Relaxed structures from a DFT study of interstitial Ta in WSe2 (P63/mmc)

They can include metastable forms and reference structures, such as a clean host or a free molecule. Learned potentials proposed many of the starting structures, and made any amorphous part.

A periodic cell (Se36TaW18, charge -1, net moment 2 μB), relaxed in HSE06:
55
Lattice="9.9001 0 0 4.95 8.5737 0 0 0 13.1509" pbc="T T T"
Se 2.456 1.42 0.673
Se 8.146 0.915 1.715
Se 4.861 6.598 1.715
Se 5.026 0.934 1.8
Se 6.608 3.821 1.849
Se 9.848 3.822 1.792
Se 3.317 3.89 1.807
Se 8.225 6.63 1.798
Se 11.495 6.639 1.758
Ta 0.768 0.443 1.885
W 3.202 1.849 3.304
W 11.503 4.753 3.429
W 9.869 7.594 3.429
W 13.129 7.579 3.416
W 6.594 1.89 3.487
W 4.929 4.768 3.492
W 8.28 4.784 3.507
W 9.622 2.071 3.577
W 6.588 7.298 3.584
Se 1.532 0.892 4.944
Se 4.844 0.964 5.03
Se 3.252 3.715 5.031
Se 6.572 3.798 5.132
Se 11.52 6.654 5.081
Se 8.144 0.877 5.164
Se 9.924 3.911 5.212
Se 4.82 6.615 5.171
Se 8.345 6.648 5.208
Se 3.285 1.896 8.086
Se 6.609 1.906 8.11
Se 9.875 1.893 8.125
Se 4.957 4.771 8.11
Se 11.508 4.767 8.117
Se 6.577 7.605 8.124
Se 9.884 7.584 8.118
Se 8.231 4.752 8.151
Se 13.172 7.607 8.154
W 4.976 0.928 9.72
W 3.29 3.849 9.719
W 1.633 0.943 9.754
W 8.237 0.952 9.786
W 6.582 3.801 9.784
W 9.891 3.797 9.785
W 4.942 6.661 9.785
W 8.234 6.67 9.785
W 11.521 6.653 9.792
Se 3.345 1.932 11.263
Se 6.573 1.887 11.428
Se 9.888 1.885 11.431
Se 4.921 4.748 11.426
Se 11.542 4.739 11.431
Se 8.229 4.751 11.436
Se 6.578 7.621 11.43
Se 9.877 7.626 11.433
Se 13.175 7.607 11.438

A periodic cell (Se36TaW18, charge -2, net moment 1 μB), relaxed in HSE06:
55
Lattice="9.9001 0 0 4.95 8.5737 0 0 0 13.1509" pbc="T T T"
Se 2.342 1.347 0.686
Se 8.175 0.896 1.712
Se 4.874 6.629 1.707
Se 11.479 6.63 1.746
Se 5.035 0.938 1.754
Se 9.849 3.833 1.752
Se 3.321 3.894 1.763
Se 8.231 6.634 1.765
Se 6.65 3.843 1.856
Ta 0.795 0.469 2.158
W 3.252 1.875 3.26
W 11.498 4.731 3.413
W 9.85 7.608 3.413
W 13.114 7.555 3.401
W 6.595 1.865 3.458
W 4.908 4.779 3.464
W 8.369 4.838 3.507
W 9.523 2.192 3.594
W 6.63 7.166 3.605
Se 1.486 0.874 4.78
Se 4.848 0.98 5.007
Se 3.264 3.708 5.005
Se 6.598 3.81 5.089
Se 11.507 6.648 5.06
Se 8.119 0.853 5.153
Se 4.792 6.591 5.17
Se 8.378 6.663 5.248
Se 9.95 3.938 5.256
Se 3.284 1.895 8.096
Se 6.604 1.905 8.111
Se 9.879 1.89 8.131
Se 4.954 4.765 8.112
Se 11.51 4.766 8.125
Se 6.575 7.609 8.129
Se 9.885 7.587 8.129
Se 8.228 4.75 8.154
Se 13.17 7.606 8.157
W 4.974 0.931 9.733
W 3.292 3.845 9.731
W 1.636 0.945 9.769
W 8.236 0.953 9.789
W 6.579 3.799 9.788
W 9.889 3.796 9.791
W 4.94 6.657 9.788
W 8.231 6.67 9.791
W 11.522 6.652 9.8
Se 3.349 1.936 11.293
Se 6.575 1.887 11.436
Se 9.886 1.887 11.44
Se 4.922 4.747 11.434
Se 11.54 4.737 11.44
Se 8.226 4.751 11.441
Se 6.575 7.617 11.437
Se 9.876 7.624 11.442
Se 13.177 7.607 11.444

A periodic cell (Se36TaW18, charge -3, net moment 2 μB), relaxed in HSE06:
55
Lattice="9.9001 0 0 4.95 8.5737 0 0 0 13.1509" pbc="T T T"
Ta 3.24 1.859 0.481
Se 1.416 0.824 1.64
Se 5.1 0.896 1.668
Se 6.614 3.818 1.726
Se 9.904 3.806 1.731
Se 3.329 3.956 1.667
Se 8.25 6.679 1.736
Se 8.229 0.984 1.792
Se 4.962 6.639 1.783
Se 11.547 6.662 1.756
W 3.322 1.907 3.359
W 9.876 1.942 3.435
W 6.595 1.98 3.448
W 5.01 4.727 3.442
W 8.253 4.762 3.398
W 11.519 4.754 3.414
W 6.613 7.586 3.433
W 9.884 7.591 3.42
W 13.186 7.606 3.398
Se 1.686 0.978 5.019
Se 4.934 0.957 5.038
Se 3.3 3.79 5.031
Se 8.242 0.946 5.062
Se 6.644 3.839 5.106
Se 9.892 3.824 5.072
Se 4.946 6.667 5.061
Se 8.255 6.661 5.068
Se 11.551 6.664 5.051
Se 3.307 1.907 8.108
Se 6.63 1.923 8.081
Se 9.869 1.903 8.066
Se 4.989 4.775 8.085
Se 11.515 4.779 8.077
Se 6.581 7.599 8.07
Se 9.91 7.582 8.072
Se 13.193 7.617 8.142
Se 8.264 4.77 8.165
W 1.577 0.918 9.697
W 5.03 0.893 9.7
W 3.295 3.908 9.7
W 8.255 0.985 9.767
W 6.587 3.795 9.768
W 9.952 3.763 9.77
W 11.518 6.65 9.762
W 4.978 6.661 9.764
W 8.244 6.745 9.765
Se 3.306 1.91 11.237
Se 6.575 1.898 11.428
Se 9.93 1.876 11.445
Se 4.937 4.749 11.421
Se 11.569 4.75 11.436
Se 8.263 4.775 11.391
Se 9.9 7.644 11.436
Se 13.194 7.618 11.41
Se 6.589 7.664 11.435

A periodic cell (Se36TaW18, charge +5), relaxed in HSE06:
55
Lattice="9.9001 0 0 4.95 8.5737 0 0 0 13.1509" pbc="T T T"
Ta 9.893 0.009 0.052
Se 1.74 1.003 1.564
Se 4.949 0.96 1.604
Se 8.153 1.016 1.555
Se 3.301 3.815 1.599
Se 6.606 3.819 1.58
Se 9.906 3.85 1.586
Se 4.956 6.565 1.557
Se 8.282 6.662 1.589
Se 11.525 6.66 1.592
W 9.893 1.915 3.193
W 8.237 4.758 3.244
W 6.605 7.612 3.2
W 13.19 7.618 3.197
W 3.319 1.921 3.255
W 6.572 1.928 3.251
W 4.953 4.727 3.251
W 11.554 4.76 3.251
W 9.897 7.63 3.253
Se 1.634 0.95 4.862
Se 4.955 0.965 4.921
Se 8.264 0.954 4.863
Se 3.307 3.817 4.921
Se 6.603 3.815 4.923
Se 9.899 3.792 4.884
Se 4.953 6.684 4.863
Se 8.232 6.681 4.89
Se 11.576 6.687 4.891
Se 3.278 1.888 8.246
Se 6.616 1.893 8.249
Se 4.951 4.773 8.25
Se 8.253 4.763 8.23
Se 11.537 4.76 8.229
Se 9.894 7.601 8.231
Se 9.897 1.895 8.278
Se 6.591 7.617 8.274
Se 13.21 7.621 8.279
W 4.952 0.942 9.888
W 1.663 0.956 9.931
W 8.243 0.963 9.935
W 3.294 3.814 9.889
W 6.614 3.817 9.897
W 9.898 3.84 9.902
W 4.958 6.651 9.932
W 8.27 6.651 9.901
W 11.537 6.656 9.897
Se 3.321 1.912 11.545
Se 6.569 1.911 11.549
Se 11.551 4.758 11.547
Se 9.899 7.616 11.543
Se 9.898 1.975 11.589
Se 4.944 4.726 11.551
Se 8.241 4.756 11.565
Se 6.654 7.578 11.592
Se 13.146 7.581 11.582

A periodic cell (Se36TaW18, charge +4, net moment 1 μB), relaxed in HSE06:
55
Lattice="9.9001 0 0 4.95 8.5737 0 0 0 13.1509" pbc="T T T"
Ta 14.844 8.57 0.004
Se 4.942 0.953 1.645
Se 8.218 1.023 1.634
Se 3.291 3.811 1.641
Se 6.603 3.815 1.629
Se 9.901 3.84 1.644
Se 4.987 6.61 1.636
Se 8.271 6.663 1.645
Se 11.531 6.663 1.641
Se 1.686 0.981 1.657
W 3.315 1.918 3.303
W 6.569 1.919 3.293
W 9.895 1.934 3.298
W 4.944 4.729 3.292
W 8.238 4.758 3.299
W 11.551 4.761 3.3
W 6.618 7.608 3.296
W 9.896 7.627 3.301
W 13.192 7.62 3.261
Se 1.651 0.958 4.939
Se 8.246 0.954 4.925
Se 4.945 6.668 4.924
Se 11.574 6.686 4.94
Se 4.953 0.963 4.962
Se 3.305 3.814 4.962
Se 6.591 3.807 4.959
Se 9.899 3.817 4.957
Se 8.249 6.671 4.957
Se 3.278 1.889 8.202
Se 6.601 1.903 8.187
Se 9.904 1.906 8.22
Se 4.951 4.757 8.187
Se 8.26 4.767 8.187
Se 11.543 4.759 8.183
Se 6.604 7.619 8.218
Se 9.896 7.609 8.183
Se 13.198 7.615 8.205
W 4.954 0.947 9.842
W 8.232 0.967 9.847
W 3.299 3.813 9.844
W 6.612 3.816 9.846
W 4.955 6.64 9.845
W 11.534 6.655 9.841
W 1.659 0.955 9.879
W 9.906 3.843 9.854
W 8.279 6.656 9.852
Se 3.317 1.91 11.502
Se 6.579 1.911 11.498
Se 9.867 1.956 11.509
Se 4.949 4.734 11.5
Se 8.247 4.758 11.516
Se 11.558 4.762 11.503
Se 6.627 7.558 11.511
Se 9.907 7.621 11.499
Se 13.165 7.594 11.486

A periodic cell (Se36TaW18, charge +1), relaxed in HSE06:
55
Lattice="9.9001 0 0 4.95 8.5737 0 0 0 13.1509" pbc="T T T"
Se 7.599 0.701 1.136
Se 2.373 0.682 1.152
Ta 9.936 1.083 1.456
Se 4.968 6.763 1.566
Se 4.987 0.991 1.742
Se 3.323 3.833 1.672
Se 6.641 3.835 1.677
Se 8.327 6.569 1.682
Se 11.54 6.582 1.683
Se 9.931 3.708 1.771
W 6.673 7.717 3.216
W 13.171 7.738 3.216
W 3.268 1.911 3.299
W 6.689 1.908 3.305
W 4.97 4.805 3.286
W 9.929 7.6 3.329
W 8.257 4.738 3.389
W 11.594 4.742 3.381
W 9.909 2.021 3.709
Se 4.983 6.775 4.847
Se 4.98 0.988 4.933
Se 3.376 3.836 4.98
Se 6.577 3.832 4.982
Se 8.24 6.715 4.96
Se 11.63 6.723 4.96
Se 1.751 0.928 5.053
Se 8.197 0.927 5.069
Se 9.937 4.039 5.173
Se 3.29 1.887 8.249
Se 6.607 1.887 8.249
Se 4.949 4.75 8.23
Se 9.895 7.599 8.236
Se 9.9 1.879 8.284
Se 8.263 4.739 8.254
Se 11.532 4.74 8.255
Se 6.603 7.606 8.251
Se 13.19 7.607 8.252
W 1.661 0.93 9.919
W 4.955 0.936 9.886
W 8.249 0.932 9.919
W 3.303 3.81 9.887
W 6.603 3.808 9.888
W 9.904 3.79 9.928
W 4.952 6.648 9.886
W 8.262 6.65 9.894
W 11.542 6.651 9.896
Se 3.321 1.908 11.524
Se 6.579 1.906 11.527
Se 4.948 4.748 11.541
Se 6.6 7.571 11.536
Se 9.895 7.605 11.549
Se 13.195 7.574 11.535
Se 9.903 1.856 11.601
Se 8.241 4.745 11.556
Se 11.554 4.748 11.555

A periodic cell (Se36TaW18, charge +1, net moment 2 μB), relaxed in HSE06:
55
Lattice="9.9001 0 0 4.95 8.5737 0 0 0 13.1509" pbc="T T T"
Se 4.952 0.955 1.69
Se 3.302 3.81 1.702
Se 6.604 3.816 1.694
Se 9.901 3.815 1.704
Se 8.251 6.675 1.709
Se 11.555 6.677 1.713
Se 1.62 0.957 1.783
Se 8.277 0.965 1.775
Se 4.955 6.674 1.768
W 3.322 1.905 3.355
W 6.573 1.913 3.353
W 9.89 1.97 3.427
W 4.948 4.744 3.355
W 8.257 4.764 3.36
W 11.54 4.761 3.359
W 6.619 7.593 3.41
W 9.895 7.632 3.357
W 13.178 7.601 3.406
Se 1.667 0.966 5.029
Se 4.955 0.962 5.016
Se 8.232 0.965 5.031
Se 3.308 3.807 5.008
Se 6.599 3.811 5.009
Se 9.903 3.858 5.045
Se 4.951 6.646 5.032
Se 8.278 6.663 5.03
Se 11.531 6.664 5.025
Se 3.318 1.91 8.119
Se 6.572 1.911 8.114
Se 9.899 1.927 8.112
Se 4.946 4.716 8.099
Se 8.251 4.763 8.135
Se 11.542 4.766 8.136
Se 6.617 7.608 8.113
Se 9.894 7.611 8.128
Se 13.182 7.608 8.115
W 1.671 0.972 9.739
W 8.231 0.98 9.734
W 4.96 6.604 9.717
W 4.954 0.942 9.787
W 3.31 3.813 9.785
W 6.593 3.809 9.784
W 9.902 3.83 9.789
W 8.277 6.661 9.791
W 11.528 6.668 9.789
Se 3.295 1.897 11.431
Se 6.599 1.899 11.435
Se 9.894 1.9 11.376
Se 4.949 4.759 11.44
Se 11.547 4.764 11.443
Se 6.573 7.609 11.37
Se 13.229 7.616 11.361
Se 8.246 4.758 11.45
Se 9.898 7.619 11.454
Ta 9.899 0.001 13.148

A periodic cell (Se36TaW18, charge +3, net moment 2 μB), relaxed in DD-RSH-CAM:
55
Lattice="9.9001 0 0 4.95 8.5737 0 0 0 13.1509" pbc="T T T"
Ta 14.842 8.57 0.001
Se 1.658 0.96 1.746
Se 4.944 0.955 1.671
Se 8.241 1.021 1.698
Se 3.294 3.811 1.667
Se 6.603 3.817 1.666
Se 9.899 3.825 1.685
Se 5 6.634 1.703
Se 8.257 6.668 1.687
Se 11.54 6.669 1.673
W 3.319 1.92 3.336
W 6.568 1.917 3.33
W 4.94 4.731 3.33
W 8.242 4.761 3.34
W 11.55 4.761 3.332
W 9.896 7.626 3.333
W 13.192 7.62 3.313
W 9.892 1.937 3.372
W 6.621 7.602 3.376
Se 1.665 0.966 5.002
Se 4.951 0.961 4.998
Se 8.233 0.955 4.983
Se 3.302 3.814 4.998
Se 6.588 3.807 4.996
Se 9.902 3.834 5.008
Se 4.937 6.658 4.983
Se 8.269 6.663 5.01
Se 11.567 6.682 4.979
Se 6.582 1.911 8.134
Se 4.949 4.74 8.137
Se 8.262 4.767 8.149
Se 11.547 4.759 8.146
Se 9.898 7.612 8.147
Se 13.185 7.607 8.143
Se 3.285 1.893 8.164
Se 9.913 1.917 8.16
Se 6.617 7.619 8.161
W 4.954 0.947 9.81
W 1.659 0.954 9.828
W 8.23 0.972 9.768
W 3.299 3.814 9.812
W 6.608 3.813 9.805
W 9.909 3.841 9.816
W 4.959 6.638 9.772
W 8.28 6.658 9.815
W 11.53 6.653 9.808
Se 9.853 1.935 11.443
Se 6.606 7.559 11.448
Se 13.191 7.614 11.395
Se 3.309 1.905 11.47
Se 6.593 1.905 11.457
Se 4.951 4.749 11.459
Se 8.247 4.757 11.479
Se 11.555 4.762 11.477
Se 9.906 7.619 11.474

A periodic cell (Se36TaW18, charge +2, net moment 3 μB), relaxed in DD-RSH-CAM:
55
Lattice="9.9001 0 0 4.95 8.5737 0 0 0 13.1509" pbc="T T T"
Se 4.953 0.958 1.702
Se 3.301 3.818 1.701
Se 6.608 3.82 1.694
Se 9.902 3.813 1.718
Se 8.249 6.676 1.718
Se 11.556 6.677 1.721
Se 1.645 0.954 1.785
Se 8.256 0.956 1.778
Se 4.951 6.679 1.78
W 3.319 1.92 3.362
W 6.578 1.921 3.362
W 9.894 1.932 3.418
W 4.95 4.739 3.361
W 8.247 4.764 3.366
W 11.548 4.762 3.367
W 6.618 7.605 3.42
W 9.896 7.624 3.367
W 13.175 7.609 3.419
Se 1.674 0.971 5.039
Se 4.954 0.966 5.021
Se 8.229 0.971 5.042
Se 3.309 3.814 5.022
Se 6.598 3.813 5.022
Se 9.902 3.838 5.039
Se 4.951 6.648 5.043
Se 8.273 6.662 5.04
Se 11.53 6.661 5.04
Se 3.319 1.912 8.105
Se 6.577 1.912 8.104
Se 9.899 1.926 8.101
Se 4.947 4.736 8.106
Se 8.251 4.76 8.123
Se 11.541 4.759 8.123
Se 6.62 7.603 8.102
Se 9.895 7.608 8.123
Se 13.175 7.603 8.105
W 1.674 0.964 9.726
W 8.232 0.968 9.724
W 4.956 6.642 9.726
W 4.954 0.95 9.777
W 3.302 3.812 9.777
W 6.602 3.81 9.778
W 9.9 3.835 9.783
W 8.272 6.652 9.783
W 11.53 6.654 9.782
Se 3.294 1.897 11.423
Se 6.601 1.897 11.426
Se 9.898 1.894 11.364
Se 4.947 4.761 11.426
Se 8.242 4.753 11.45
Se 11.549 4.755 11.443
Se 6.594 7.618 11.367
Se 9.897 7.616 11.442
Se 13.204 7.62 11.359
Ta -0.001 0 13.148

A periodic cell (Se36TaW18, charge +1, net moment 4 μB), relaxed in DD-RSH-CAM:
55
Lattice="9.9001 0 0 4.95 8.5737 0 0 0 13.1509" pbc="T T T"
Se 4.962 0.966 1.715
Se 3.311 3.819 1.714
Se 6.601 3.815 1.713
Se 9.902 3.813 1.722
Se 8.25 6.675 1.722
Se 11.553 6.675 1.728
Se 1.648 0.953 1.787
Se 8.248 0.954 1.772
Se 4.948 6.677 1.776
W 3.321 1.92 3.373
W 6.586 1.919 3.391
W 9.887 1.928 3.417
W 4.95 4.747 3.386
W 8.246 4.764 3.373
W 11.55 4.754 3.371
W 6.617 7.602 3.421
W 9.889 7.628 3.374
W 13.18 7.615 3.422
Se 1.669 0.969 5.042
Se 4.952 0.963 5.034
Se 3.306 3.814 5.034
Se 6.597 3.817 5.038
Se 9.902 3.836 5.04
Se 8.272 6.662 5.045
Se 11.529 6.66 5.04
Se 8.239 0.966 5.061
Se 4.951 6.66 5.057
Se 3.321 1.914 8.104
Se 6.578 1.912 8.099
Se 9.898 1.914 8.088
Se 4.947 4.738 8.104
Se 8.252 4.757 8.107
Se 11.543 4.759 8.11
Se 6.611 7.607 8.084
Se 9.897 7.611 8.11
Se 13.181 7.604 8.102
W 1.67 0.958 9.722
W 8.233 0.972 9.723
W 4.962 6.646 9.727
W 4.96 0.946 9.77
W 3.3 3.819 9.773
W 6.604 3.809 9.772
W 9.899 3.826 9.758
W 8.263 6.655 9.754
W 11.529 6.654 9.772
Se 3.296 1.898 11.417
Se 6.599 1.898 11.423
Se 9.902 1.897 11.368
Se 4.948 4.761 11.423
Se 8.248 4.758 11.431
Se 11.538 4.755 11.431
Se 6.602 7.62 11.373
Se 9.888 7.608 11.429
Se 13.202 7.621 11.357
Ta -0.001 0 13.148

A periodic cell (Se36TaW18, net moment 1 μB), relaxed in DD-RSH-CAM:
55
Lattice="9.9001 0 0 4.95 8.5737 0 0 0 13.1509" pbc="T T T"
Se 2.555 1.49 0.665
Ta 0.761 0.437 1.646
Se 8.136 0.897 1.706
Se 4.839 6.601 1.704
Se 5.035 0.929 1.819
Se 6.589 3.81 1.827
Se 9.852 3.769 1.831
Se 3.319 3.902 1.828
Se 11.493 6.639 1.76
Se 8.185 6.657 1.831
W 3.188 1.841 3.321
W 11.504 4.763 3.434
W 9.877 7.589 3.434
W 13.128 7.582 3.434
W 6.599 1.908 3.498
W 8.22 4.749 3.492
W 4.951 4.764 3.504
W 9.725 1.912 3.565
W 6.512 7.465 3.567
Se 4.854 0.955 5.043
Se 3.251 3.729 5.043
Se 1.593 0.924 5.067
Se 11.505 6.646 5.102
Se 8.156 0.881 5.168
Se 6.571 3.796 5.153
Se 9.899 3.861 5.159
Se 4.833 6.63 5.172
Se 8.292 6.649 5.158
Se 3.288 1.898 8.087
Se 6.612 1.908 8.112
Se 9.87 1.896 8.126
Se 4.958 4.773 8.113
Se 11.504 4.766 8.114
Se 6.578 7.6 8.125
Se 9.881 7.579 8.113
Se 8.235 4.755 8.152
Se 13.172 7.605 8.155
W 1.628 0.94 9.749
W 4.981 0.923 9.719
W 3.289 3.854 9.719
W 8.237 0.95 9.789
W 6.585 3.804 9.788
W 9.893 3.799 9.791
W 4.941 6.663 9.79
W 8.236 6.672 9.79
W 11.518 6.653 9.793
Se 3.341 1.926 11.247
Se 6.573 1.888 11.434
Se 9.888 1.88 11.437
Se 4.921 4.749 11.432
Se 11.543 4.741 11.439
Se 8.23 4.752 11.444
Se 6.574 7.625 11.436
Se 9.878 7.625 11.44
Se 13.173 7.606 11.444

A periodic cell (Se36TaW18, charge -1, net moment 2 μB), relaxed in DD-RSH-CAM:
55
Lattice="9.9001 0 0 4.95 8.5737 0 0 0 13.1509" pbc="T T T"
Se 2.466 1.426 0.667
Se 8.146 0.916 1.709
Se 4.861 6.598 1.709
Se 5.028 0.934 1.794
Se 6.609 3.822 1.843
Se 9.848 3.821 1.787
Se 3.318 3.891 1.802
Se 8.224 6.631 1.793
Se 11.495 6.64 1.752
Ta 0.77 0.444 1.877
W 3.203 1.849 3.302
W 11.503 4.753 3.427
W 9.869 7.594 3.427
W 13.128 7.579 3.413
W 6.594 1.889 3.486
W 4.928 4.768 3.492
W 8.28 4.784 3.506
W 9.621 2.068 3.576
W 6.586 7.297 3.584
Se 1.532 0.892 4.943
Se 4.844 0.964 5.033
Se 3.252 3.715 5.033
Se 6.572 3.797 5.135
Se 11.52 6.654 5.083
Se 8.143 0.877 5.168
Se 9.924 3.911 5.213
Se 4.819 6.615 5.174
Se 8.346 6.648 5.21
Se 3.285 1.896 8.084
Se 6.609 1.906 8.108
Se 9.874 1.893 8.123
Se 4.957 4.771 8.108
Se 8.23 4.752 8.15
Se 11.507 4.767 8.114
Se 6.576 7.604 8.122
Se 9.883 7.583 8.116
Se 13.172 7.606 8.154
W 4.978 0.927 9.721
W 3.29 3.85 9.72
W 1.632 0.943 9.755
W 8.237 0.952 9.788
W 6.582 3.801 9.787
W 9.891 3.797 9.787
W 4.942 6.661 9.787
W 8.234 6.67 9.787
W 11.52 6.653 9.794
Se 3.347 1.932 11.263
Se 6.573 1.887 11.434
Se 9.888 1.885 11.437
Se 4.92 4.748 11.432
Se 11.542 4.739 11.437
Se 8.228 4.75 11.442
Se 6.577 7.621 11.435
Se 9.877 7.625 11.439
Se 13.174 7.606 11.444

A periodic cell (Se36TaW18, charge -2, net moment 1 μB), relaxed in DD-RSH-CAM:
55
Lattice="9.9001 0 0 4.95 8.5737 0 0 0 13.1509" pbc="T T T"
Se 2.352 1.352 0.68
Se 5.037 0.937 1.748
Se 8.175 0.898 1.706
Se 9.849 3.833 1.748
Se 4.875 6.628 1.701
Se 11.479 6.63 1.74
Se 6.65 3.844 1.849
Se 3.322 3.896 1.757
Se 8.23 6.634 1.761
Ta 0.796 0.469 2.151
W 3.253 1.875 3.259
W 11.498 4.731 3.411
W 9.85 7.608 3.411
W 13.114 7.555 3.398
W 6.595 1.865 3.457
W 4.908 4.778 3.463
W 8.367 4.837 3.505
W 9.522 2.189 3.595
W 6.628 7.166 3.605
Se 1.487 0.874 4.777
Se 4.849 0.98 5.01
Se 3.265 3.708 5.008
Se 6.598 3.81 5.092
Se 11.508 6.648 5.062
Se 8.118 0.854 5.157
Se 4.791 6.591 5.173
Se 8.378 6.663 5.25
Se 9.95 3.938 5.257
Se 3.284 1.895 8.093
Se 6.603 1.905 8.109
Se 9.878 1.889 8.129
Se 4.955 4.765 8.109
Se 11.509 4.766 8.122
Se 6.574 7.608 8.127
Se 9.885 7.586 8.127
Se 8.227 4.75 8.153
Se 13.17 7.606 8.156
W 4.975 0.93 9.734
W 3.291 3.847 9.732
W 1.636 0.945 9.77
W 8.236 0.953 9.791
W 6.579 3.799 9.791
W 9.889 3.795 9.793
W 4.94 6.657 9.79
W 8.231 6.67 9.793
W 11.522 6.652 9.802
Se 3.351 1.937 11.294
Se 6.575 1.887 11.442
Se 9.886 1.886 11.446
Se 4.921 4.747 11.441
Se 11.539 4.737 11.446
Se 8.226 4.751 11.448
Se 6.574 7.618 11.443
Se 9.877 7.624 11.449
Se 13.176 7.607 11.451

A periodic cell (Se36TaW18, charge -3, net moment 2 μB), relaxed in DD-RSH-CAM:
55
Lattice="9.9001 0 0 4.95 8.5737 0 0 0 13.1509" pbc="T T T"
Ta 3.241 1.86 0.477
Se 1.416 0.825 1.639
Se 5.102 0.895 1.668
Se 6.613 3.818 1.724
Se 9.905 3.806 1.728
Se 3.329 3.957 1.666
Se 8.25 6.68 1.734
Se 8.231 0.984 1.787
Se 4.962 6.64 1.778
Se 11.548 6.663 1.751
W 3.321 1.906 3.366
W 9.876 1.941 3.437
W 6.596 1.977 3.448
W 5.007 4.729 3.441
W 8.253 4.762 3.398
W 11.52 4.756 3.415
W 6.611 7.587 3.434
W 9.886 7.591 3.42
W 13.186 7.606 3.397
Se 1.685 0.978 5.026
Se 4.935 0.957 5.043
Se 3.3 3.79 5.037
Se 8.243 0.946 5.066
Se 6.643 3.839 5.106
Se 9.893 3.825 5.074
Se 4.946 6.668 5.064
Se 8.256 6.662 5.071
Se 11.552 6.665 5.055
Se 3.305 1.907 8.102
Se 6.63 1.923 8.076
Se 9.868 1.904 8.064
Se 4.989 4.774 8.08
Se 11.514 4.779 8.074
Se 6.581 7.598 8.067
Se 9.909 7.582 8.069
Se 13.192 7.617 8.139
Se 8.264 4.77 8.16
W 1.577 0.918 9.695
W 5.03 0.894 9.697
W 3.295 3.908 9.698
W 8.254 0.986 9.767
W 6.588 3.795 9.768
W 9.95 3.765 9.771
W 11.518 6.65 9.762
W 4.978 6.659 9.764
W 8.245 6.742 9.766
Se 3.305 1.91 11.229
Se 6.574 1.898 11.432
Se 9.93 1.876 11.448
Se 4.936 4.748 11.425
Se 11.57 4.749 11.439
Se 8.263 4.774 11.397
Se 9.899 7.645 11.439
Se 13.195 7.618 11.415
Se 6.59 7.664 11.439

A periodic cell (Se36TaW18, charge +5), relaxed in DD-RSH-CAM:
55
Lattice="9.9001 0 0 4.95 8.5737 0 0 0 13.1509" pbc="T T T"
Ta 9.893 0.009 0.052
Se 1.743 1.004 1.568
Se 4.95 0.961 1.601
Se 8.15 1.018 1.559
Se 3.302 3.815 1.596
Se 6.606 3.819 1.577
Se 9.906 3.851 1.584
Se 4.957 6.561 1.56
Se 8.283 6.662 1.587
Se 11.526 6.66 1.59
W 9.893 1.916 3.196
W 8.236 4.757 3.245
W 6.607 7.611 3.203
W 13.189 7.617 3.2
W 3.319 1.921 3.258
W 6.571 1.929 3.254
W 4.953 4.726 3.253
W 11.555 4.76 3.252
W 9.897 7.63 3.255
Se 1.635 0.95 4.869
Se 4.956 0.965 4.928
Se 8.265 0.954 4.87
Se 3.307 3.818 4.929
Se 6.604 3.816 4.93
Se 9.9 3.793 4.89
Se 4.953 6.684 4.87
Se 8.232 6.681 4.896
Se 11.576 6.687 4.897
Se 3.278 1.888 8.239
Se 6.616 1.893 8.242
Se 4.95 4.772 8.243
Se 8.252 4.762 8.223
Se 11.537 4.76 8.222
Se 9.894 7.601 8.224
Se 9.896 1.895 8.27
Se 6.591 7.617 8.267
Se 13.209 7.621 8.272
W 4.952 0.942 9.886
W 1.665 0.957 9.928
W 8.242 0.964 9.932
W 3.293 3.815 9.887
W 6.615 3.817 9.896
W 9.898 3.841 9.899
W 4.958 6.649 9.929
W 8.27 6.651 9.899
W 11.536 6.656 9.894
Se 3.321 1.912 11.546
Se 11.55 4.758 11.55
Se 9.899 7.615 11.545
Se 6.569 1.911 11.551
Se 9.898 1.979 11.586
Se 4.944 4.726 11.553
Se 8.241 4.756 11.569
Se 6.657 7.576 11.589
Se 13.144 7.579 11.579

A periodic cell (Se36TaW18, charge +4, net moment 1 μB), relaxed in DD-RSH-CAM:
55
Lattice="9.9001 0 0 4.95 8.5737 0 0 0 13.1509" pbc="T T T"
Ta 14.844 8.57 0.004
Se 4.942 0.953 1.643
Se 8.216 1.025 1.635
Se 3.292 3.811 1.638
Se 6.603 3.816 1.625
Se 9.901 3.84 1.641
Se 4.988 6.607 1.638
Se 8.271 6.663 1.643
Se 11.532 6.664 1.639
Se 1.688 0.981 1.66
W 3.315 1.918 3.306
W 6.569 1.919 3.295
W 9.895 1.935 3.301
W 4.944 4.728 3.294
W 8.237 4.758 3.3
W 11.551 4.76 3.301
W 6.619 7.607 3.299
W 9.896 7.627 3.303
W 13.192 7.62 3.262
Se 1.651 0.958 4.947
Se 8.247 0.955 4.932
Se 4.945 6.668 4.93
Se 11.575 6.686 4.946
Se 4.954 0.964 4.968
Se 3.306 3.815 4.969
Se 6.591 3.807 4.966
Se 9.899 3.817 4.963
Se 8.25 6.671 4.964
Se 3.277 1.889 8.196
Se 6.6 1.903 8.18
Se 9.904 1.906 8.213
Se 4.951 4.756 8.181
Se 8.259 4.767 8.18
Se 11.543 4.759 8.176
Se 6.604 7.618 8.211
Se 9.895 7.609 8.177
Se 13.198 7.615 8.198
W 4.954 0.946 9.841
W 8.231 0.968 9.844
W 3.299 3.814 9.842
W 6.613 3.816 9.844
W 4.955 6.639 9.843
W 11.534 6.655 9.839
W 1.66 0.955 9.877
W 9.906 3.844 9.852
W 8.279 6.656 9.851
Se 3.317 1.91 11.504
Se 6.578 1.911 11.501
Se 9.866 1.958 11.507
Se 4.949 4.734 11.503
Se 8.247 4.758 11.519
Se 11.558 4.762 11.506
Se 6.629 7.556 11.51
Se 9.907 7.621 11.502
Se 13.163 7.593 11.483
